Relaxed structures from a DFT study of interstitial Cu in BAs (F-43m)

They can include metastable forms and reference structures, such as a clean host or a free molecule. Learned potentials proposed many of the starting structures, and made any amorphous part.

A periodic cell (As27B27Cu, charge +1), relaxed in r2SCAN:
55
Lattice="-7.1767 0 7.1767 0 7.1767 7.1767 -7.1767 7.1767 0" pbc="T T T"
B -0.021 0.02 0.041
B -2.396 2.396 0.05
B -4.822 4.82 0.049
B -2.402 0.037 2.411
B -4.805 2.415 2.424
B -0.036 2.402 2.41
B -7.185 4.815 2.411
B -2.416 4.803 2.424
B -4.817 7.181 2.411
As -3.61 3.609 3.611
As -6.003 6 3.613
As -8.395 8.395 3.612
B -4.827 0.04 4.834
B -7.18 2.393 4.835
B -2.416 2.415 4.811
B -9.571 4.824 4.846
B -4.805 4.803 4.81
B -0.04 4.825 4.834
B -7.2 7.198 4.807
B -2.394 7.177 4.835
B -4.823 9.566 4.847
As -6.001 3.612 6.003
As -8.387 6.01 6.008
As -3.614 5.999 6.003
As -10.785 8.396 6.003
As -6.011 8.385 6.008
As -8.396 10.784 6.003
B -4.822 2.398 7.189
B -7.205 4.801 7.201
B -2.399 4.821 7.189
B -9.595 7.193 7.201
B -4.802 7.203 7.202
B -7.195 9.594 7.201
As -10.788 10.787 8.305
As -8.395 3.611 8.398
As -10.784 6 8.397
As -6.023 6.021 8.372
As -13.177 8.394 8.4
As -8.379 8.377 8.373
As -3.612 8.395 8.398
As -6.003 10.783 8.397
As -8.396 13.177 8.4
B -4.851 4.853 9.56
B -7.199 7.198 9.599
B -9.55 9.547 9.568
Cu -10.796 10.794 10.743
As -8.395 6.001 10.786
As -10.773 8.307 10.789
As -6.004 8.394 10.786
As -13.265 10.8 10.789
As -8.312 10.771 10.789
As -10.801 13.267 10.788
As -8.39 8.388 13.189
As -13.182 13.181 13.188
As -10.785 10.783 13.267

A periodic cell (As64B64Cu, charge +1), relaxed in r2SCAN:
129
Lattice="-9.5689 0 9.5689 0 9.5689 9.5689 -9.5689 9.5689 0" pbc="T T T"
B 0 0.001 0.002
B -2.391 2.391 0.001
B -4.766 4.768 0.026
B -7.194 7.193 0.026
B -2.392 0.001 2.393
B -4.78 2.392 2.392
B 0.001 2.393 2.393
B -7.176 4.785 2.397
B -2.391 4.781 2.393
B -9.569 7.182 2.393
B -4.785 7.176 2.397
B -7.181 9.57 2.393
As -3.588 3.589 3.589
As -5.981 5.98 3.591
As -8.372 8.373 3.59
As -10.765 10.766 3.585
B -4.767 0.027 4.768
B -7.176 2.396 4.786
B -2.392 2.393 4.781
B -9.565 4.785 4.786
B -4.784 4.784 4.784
B -0.027 4.768 4.767
B -11.934 7.195 4.768
B -7.177 7.177 4.785
B -2.396 7.176 4.787
B -9.569 9.57 4.78
B -4.785 9.565 4.786
B -7.194 11.934 4.768
As -5.981 3.591 5.981
As -8.369 5.98 5.981
As -3.592 5.98 5.981
As -10.753 8.38 5.982
As -5.98 8.37 5.981
As -13.15 10.776 5.982
As -8.38 10.754 5.983
As -10.774 13.151 5.983
B -7.194 0.025 7.194
B -9.569 2.393 7.181
B -4.786 2.397 7.176
B -11.936 4.768 7.195
B -7.178 4.784 7.178
B -2.396 4.786 7.177
B -14.319 7.207 7.215
B -9.565 7.176 7.177
B -4.783 7.178 7.179
B -0.025 7.194 7.194
B -11.956 9.575 7.173
B -7.176 9.565 7.177
B -2.392 9.57 7.181
B -4.767 11.937 7.195
B -9.574 11.957 7.174
B -7.207 14.319 7.213
As -8.373 3.588 8.374
As -10.755 5.98 8.38
As -5.98 5.981 8.37
As -13.138 8.392 8.39
As -8.374 8.373 8.374
As -3.588 8.374 8.374
As -15.548 10.775 8.379
As -10.764 10.764 8.375
As -5.981 10.755 8.379
As -8.391 13.139 8.39
As -13.157 13.156 8.373
As -10.775 15.549 8.379
B -7.18 2.392 9.57
B -9.569 4.781 9.57
B -4.785 4.786 9.566
B -11.958 7.173 9.573
B -7.175 7.176 9.566
B -2.392 7.181 9.57
B -14.358 9.572 9.573
B -9.569 9.569 9.572
B -4.781 9.57 9.57
B -11.961 11.961 9.569
B -7.172 11.959 9.573
B -9.572 14.358 9.573
As -10.764 3.585 10.766
As -13.15 5.981 10.776
As -8.379 5.981 10.755
As -15.549 8.379 10.776
As -10.767 8.372 10.765
As -5.981 8.38 10.755
As -17.944 10.765 10.766
As -13.158 10.762 10.763
As -8.372 10.767 10.765
As -3.585 10.765 10.765
As -15.548 13.151 10.756
As -10.763 13.156 10.763
As -5.981 13.151 10.776
As -13.15 15.549 10.756
As -8.38 15.548 10.776
As -10.765 17.945 10.766
B -7.194 4.767 11.936
B -4.767 7.195 11.936
B -9.573 7.174 11.956
B -11.961 9.57 11.962
B -7.173 9.575 11.957
B -14.356 11.956 11.956
B -9.57 11.961 11.962
B -11.955 14.357 11.956
As -8.39 8.392 13.138
As -13.138 13.139 13.137
As -15.549 15.549 13.065
As -10.775 5.983 13.15
As -13.156 8.373 13.157
As -15.548 10.755 13.151
As -10.764 10.764 13.159
As -5.982 10.776 13.151
As -17.942 13.157 13.157
As -8.374 13.155 13.157
As -10.755 15.548 13.151
As -13.156 17.943 13.157
B -7.215 7.214 14.318
B -14.315 14.313 14.322
B -9.572 9.573 14.357
B -11.957 11.957 14.357
As -10.774 8.379 15.549
As -13.151 10.757 15.549
As -8.379 10.775 15.549
As -15.55 13.068 15.55
As -10.756 13.151 15.549
As -18.031 15.549 15.549
Cu -15.551 15.554 15.527
As -15.548 18.032 15.55
As -13.067 15.551 15.55
As -10.764 10.765 17.944
As -13.154 13.154 17.945
As -17.943 17.943 17.944
As -15.548 15.549 18.03

A periodic cell (As27B27Cu, charge +1), relaxed in HSE06:
55
Lattice="-7.1767 0 7.1767 0 7.1767 7.1767 -7.1767 7.1767 0" pbc="T T T"
B -0.021 0.02 0.041
B -2.396 2.396 0.05
B -4.822 4.82 0.049
B -2.402 0.037 2.411
B -4.805 2.415 2.424
B -0.036 2.402 2.41
B -7.185 4.815 2.411
B -2.416 4.803 2.424
B -4.817 7.181 2.411
As -3.61 3.609 3.611
As -6.003 6 3.613
As -8.395 8.395 3.612
B -4.827 0.04 4.834
B -7.18 2.393 4.835
B -2.416 2.415 4.811
B -9.571 4.824 4.846
B -4.805 4.803 4.81
B -0.04 4.825 4.834
B -7.2 7.198 4.807
B -2.394 7.177 4.835
B -4.823 9.566 4.847
As -6.001 3.612 6.003
As -8.387 6.01 6.008
As -3.614 5.999 6.003
As -10.785 8.396 6.003
As -6.011 8.385 6.008
As -8.396 10.784 6.003
B -4.822 2.398 7.189
B -7.205 4.801 7.201
B -2.399 4.821 7.189
B -9.595 7.193 7.201
B -4.802 7.203 7.202
B -7.195 9.594 7.201
As -10.788 10.787 8.305
As -8.395 3.611 8.398
As -10.784 6 8.397
As -6.023 6.021 8.372
As -13.177 8.394 8.4
As -8.379 8.377 8.373
As -3.612 8.395 8.398
As -6.003 10.783 8.397
As -8.396 13.177 8.4
B -4.851 4.853 9.56
B -7.199 7.198 9.599
B -9.55 9.547 9.568
Cu -10.796 10.794 10.743
As -8.395 6.001 10.786
As -10.773 8.307 10.789
As -6.004 8.394 10.786
As -13.265 10.8 10.789
As -8.312 10.771 10.789
As -10.801 13.267 10.788
As -8.39 8.388 13.189
As -13.182 13.181 13.188
As -10.785 10.783 13.267

A periodic cell (As27B27Cu, net moment 1 μB), relaxed in HSE06:
55
Lattice="-7.1767 0 7.1767 0 7.1767 7.1767 -7.1767 7.1767 0" pbc="T T T"
B -0.022 0.02 0.039
B -2.402 2.399 0.049
B -4.817 4.818 0.049
B -2.405 0.04 2.413
B -4.803 2.417 2.423
B -0.041 2.401 2.414
B -7.18 4.816 2.415
B -2.418 4.802 2.423
B -4.816 7.178 2.414
As -3.61 3.609 3.607
As -6.004 6.001 3.61
As -8.395 8.395 3.61
B -4.821 0.042 4.834
B -7.178 2.398 4.836
B -2.417 2.414 4.813
B -9.576 4.823 4.848
B -4.804 4.804 4.812
B -0.042 4.82 4.836
B -7.199 7.198 4.815
B -2.4 7.176 4.835
B -4.82 9.57 4.848
As -6.002 3.611 6.002
As -8.38 6.015 6.007
As -3.613 6 6.001
As -10.786 8.395 6.002
As -6.018 8.379 6.007
As -8.396 10.785 6.002
B -4.817 2.402 7.192
B -7.202 4.801 7.207
B -2.404 4.817 7.191
B -9.596 7.194 7.205
B -4.802 7.202 7.205
B -7.196 9.593 7.207
As -10.787 10.786 8.303
As -8.394 3.611 8.394
As -10.784 6.001 8.392
As -6.021 6.018 8.373
As -13.181 8.392 8.399
As -8.378 8.378 8.374
As -3.613 8.395 8.392
As -6.004 10.784 8.393
As -8.393 13.179 8.399
B -4.846 4.849 9.569
B -7.199 7.198 9.605
B -9.554 9.547 9.572
Cu -10.792 10.79 10.749
As -8.394 6.002 10.785
As -10.779 8.304 10.786
As -6.004 8.394 10.785
As -13.268 10.794 10.786
As -8.307 10.778 10.787
As -10.795 13.269 10.785
As -8.392 8.392 13.183
As -13.181 13.179 13.183
As -10.786 10.785 13.257

A periodic cell (As27B27Cu, charge +1), relaxed in DD-RSH-CAM:
55
Lattice="-7.1767 0 7.1767 0 7.1767 7.1767 -7.1767 7.1767 0" pbc="T T T"
B -0.022 0.021 0.039
B -2.4 2.398 0.049
B -4.821 4.82 0.048
B -2.404 0.037 2.411
B -4.804 2.416 2.424
B -0.037 2.403 2.411
B -7.185 4.815 2.411
B -2.416 4.802 2.424
B -4.817 7.182 2.412
As -3.611 3.61 3.611
As -6.001 5.999 3.61
As -8.396 8.395 3.611
B -4.825 0.04 4.832
B -7.182 2.394 4.832
B -2.417 2.416 4.811
B -4.805 4.803 4.813
B -0.04 4.824 4.832
B -7.198 7.197 4.806
B -2.395 7.179 4.832
B -9.564 4.832 4.851
B -4.832 9.561 4.852
As -6.002 3.608 6.001
As -8.383 6.014 6.013
As -3.61 6 6.001
As -10.787 8.396 6.001
As -6.016 8.381 6.013
As -8.396 10.786 6.001
B -4.82 2.4 7.19
B -7.201 4.801 7.202
B -2.401 4.818 7.19
B -9.598 7.195 7.203
B -4.801 7.2 7.202
B -7.196 9.596 7.203
As -10.787 10.786 8.311
As -8.395 3.61 8.396
As -10.786 6 8.397
As -6.022 6.021 8.372
As -13.178 8.394 8.399
As -8.376 8.374 8.372
As -3.612 8.394 8.397
As -6.002 10.785 8.398
As -8.396 13.177 8.399
B -4.853 4.854 9.56
B -7.199 7.197 9.603
B -9.545 9.542 9.564
As -8.396 5.999 10.785
As -10.774 8.309 10.789
As -6.001 8.396 10.785
As -13.263 10.799 10.788
Cu -10.793 10.791 10.752
As -8.313 10.772 10.789
As -10.8 13.265 10.788
As -8.392 8.39 13.188
As -13.182 13.181 13.186
As -10.787 10.785 13.263

A periodic cell (As27B27Cu, net moment 1 μB), relaxed in DD-RSH-CAM:
55
Lattice="-7.1767 0 7.1767 0 7.1767 7.1767 -7.1767 7.1767 0" pbc="T T T"
B -0.022 0.021 0.041
B -2.402 2.4 0.049
B -4.819 4.818 0.049
B -2.404 0.039 2.415
B -4.803 2.417 2.424
B -0.04 2.401 2.416
B -7.182 4.817 2.415
B -2.418 4.801 2.423
B -4.817 7.179 2.414
As -3.611 3.61 3.607
As -6.003 5.999 3.61
As -8.395 8.395 3.611
B -4.822 0.04 4.833
B -7.182 2.397 4.834
B -2.417 2.415 4.813
B -4.804 4.804 4.815
B -0.04 4.821 4.834
B -7.199 7.197 4.814
B -2.399 7.178 4.833
B -9.568 4.831 4.854
B -4.829 9.563 4.854
As -6.004 3.609 5.999
As -8.377 6.019 6.011
As -3.61 6.001 5.999
As -10.787 8.394 5.998
As -6.021 8.377 6.011
As -8.394 10.785 5.999
B -4.817 2.402 7.19
B -7.201 4.801 7.207
B -2.403 4.816 7.191
B -9.598 7.194 7.207
B -4.801 7.201 7.206
B -7.196 9.595 7.208
As -10.787 10.786 8.306
As -8.393 3.611 8.393
As -10.786 6 8.392
As -6.024 6.022 8.372
As -13.18 8.394 8.397
As -8.374 8.373 8.371
As -3.612 8.394 8.392
As -6.004 10.785 8.394
As -8.395 13.179 8.397
B -4.851 4.854 9.564
B -7.199 7.198 9.609
B -9.547 9.541 9.566
As -8.395 5.999 10.784
As -10.779 8.306 10.785
As -6.003 8.396 10.784
As -13.266 10.794 10.786
Cu -10.79 10.788 10.753
As -8.309 10.778 10.786
As -10.796 13.266 10.785
As -8.392 8.391 13.184
As -13.183 13.18 13.183
As -10.787 10.786 13.255
